Relaxed structures: SrO

Hydrostatic pressure was applied to SrO. The atoms and the lattice relaxed at each pressure.

SrO (Fm-3m), relaxed in PBE+D3 (ABINIT) (doubtful):
{"group": "Fm-3m", "cell": {"a": 5.151}, "sites": [["O", "4a", 0, 0, 0], ["Sr", "4b", 0, 0, 0.5]]}

SrO (Fm-3m), at 5 GPa, relaxed in r2SCAN (VASP):
{"group": "Fm-3m", "cell": {"a": 5.088}, "sites": [["O", "4a", 0, 0, 0], ["Sr", "4b", 0, 0, 0.5]]}

SrO (Fm-3m), at 5 GPa, relaxed in PBE+D3 (ABINIT) (doubtful):
{"group": "Fm-3m", "cell": {"a": 5.066}, "sites": [["O", "4a", 0, 0, 0], ["Sr", "4b", 0, 0, 0.5]]}

SrO (Fm-3m), at 5 GPa, relaxed in SCAN (VASP):
{"group": "Fm-3m", "cell": {"a": 5.079}, "sites": [["O", "4a", 0, 0, 0], ["Sr", "4b", 0, 0, 0.5]]}

SrO (Fm-3m), at 5 GPa, relaxed in PBE (SIESTA):
{"group": "Fm-3m", "cell": {"a": 5.117}, "sites": [["O", "4a", 0, 0, 0], ["Sr", "4b", 0, 0, 0.5]]}

SrO (Fm-3m), at 10 GPa, relaxed in r2SCAN (VASP):
{"group": "Fm-3m", "cell": {"a": 5.021}, "sites": [["O", "4a", 0, 0, 0], ["Sr", "4b", 0, 0, 0.5]]}

SrO (Fm-3m), at 10 GPa, relaxed in PBE+D3 (ABINIT) (doubtful):
{"group": "Fm-3m", "cell": {"a": 4.997}, "sites": [["O", "4a", 0, 0, 0], ["Sr", "4b", 0, 0, 0.5]]}

SrO (Fm-3m), at 10 GPa, relaxed in SCAN (VASP):
{"group": "Fm-3m", "cell": {"a": 5.013}, "sites": [["O", "4a", 0, 0, 0], ["Sr", "4b", 0, 0, 0.5]]}

SrO (Fm-3m), at 10 GPa, relaxed in PBE (SIESTA):
{"group": "Fm-3m", "cell": {"a": 5.046}, "sites": [["O", "4a", 0, 0, 0], ["Sr", "4b", 0, 0, 0.5]]}

SrO (Fm-3m), at 20 GPa, relaxed in r2SCAN (VASP):
{"group": "Fm-3m", "cell": {"a": 4.915}, "sites": [["O", "4a", 0, 0, 0], ["Sr", "4b", 0, 0, 0.5]]}

SrO (Fm-3m), at 20 GPa, relaxed in PBE+D3 (ABINIT) (doubtful):
{"group": "Fm-3m", "cell": {"a": 4.889}, "sites": [["O", "4a", 0, 0, 0], ["Sr", "4b", 0, 0, 0.5]]}

SrO (Fm-3m), at 20 GPa, relaxed in SCAN (VASP):
{"group": "Fm-3m", "cell": {"a": 4.908}, "sites": [["O", "4a", 0, 0, 0], ["Sr", "4b", 0, 0, 0.5]]}

SrO (Fm-3m), at 20 GPa, relaxed in PBE (SIESTA):
{"group": "Fm-3m", "cell": {"a": 4.935}, "sites": [["O", "4a", 0, 0, 0], ["Sr", "4b", 0, 0, 0.5]]}
